Relaxed structures: HfTiBN

In HfTiBN, one Hf atom in 7 was replaced by Na, Pb or Bi. All runs used one cell of 28 atoms, in which the atoms and the lattice relaxed.

Na substituting for Hf in HfTiBN (R3m), 1 in 7, relaxed in PBE (VASP):
{"group": "R3", "cell": {"a": 8.366, "c": 16.256}, "sites": [["B", "3a", 0, 0, 0.3978], ["B", "9b", 0.0477, 0.2384, 0.0639], ["B", "9b", 0.1458, 0.715, 0.3979], ["Hf", "9b", 0.0484, 0.2402, 0.3054], ["Hf", "9b", 0.1432, 0.7179, 0.639], ["N", "3a", 0, 0, 0.8909], ["N", "9b", 0.0488, 0.2513, 0.5522], ["N", "9b", 0.1405, 0.7108, 0.8905], ["Na", "3a", 0, 0, 0.6316], ["Ti", "3a", 0, 0, 0.1459], ["Ti", "9b", 0.0482, 0.2383, 0.8146], ["Ti", "9b", 0.1466, 0.7172, 0.1477]]}

Pb substituting for Hf in HfTiBN (R3m), 1 in 7, relaxed in PBE (VASP):
{"group": "R3", "cell": {"a": 8.499, "c": 16.102}, "sites": [["B", "3a", 0, 0, 0.3964], ["B", "9b", 0.0444, 0.2365, 0.0624], ["B", "9b", 0.1321, 0.7186, 0.4005], ["Hf", "9b", 0.0475, 0.2383, 0.3043], ["Hf", "9b", 0.1437, 0.7153, 0.6376], ["N", "3a", 0, 0, 0.8915], ["N", "9b", 0.0501, 0.2551, 0.5505], ["N", "9b", 0.1428, 0.7117, 0.8904], ["Pb", "3a", 0, 0, 0.661], ["Ti", "3a", 0, 0, 0.1438], ["Ti", "9b", 0.0497, 0.2439, 0.8129], ["Ti", "9b", 0.148, 0.7173, 0.144]]}

Bi substituting for Hf in HfTiBN (R3m), 1 in 7, relaxed in PBE (VASP):
{"group": "R3", "cell": {"a": 8.532, "c": 16.099}, "sites": [["B", "3a", 0, 0, 0.1734], ["B", "9b", 0.0528, 0.7986, 0.8374], ["B", "9b", 0.1422, 0.4304, 0.1755], ["Bi", "3a", 0, 0, 0.916], ["Hf", "9b", 0.0484, 0.8113, 0.6004], ["Hf", "9b", 0.1422, 0.4309, 0.934], ["N", "3a", 0, 0, 0.6811], ["N", "9b", 0.0431, 0.8087, 0.3471], ["N", "9b", 0.1217, 0.4038, 0.6865], ["Ti", "3a", 0, 0, 0.4276], ["Ti", "9b", 0.0508, 0.8128, 0.0931], ["Ti", "9b", 0.1418, 0.4266, 0.4265]]}
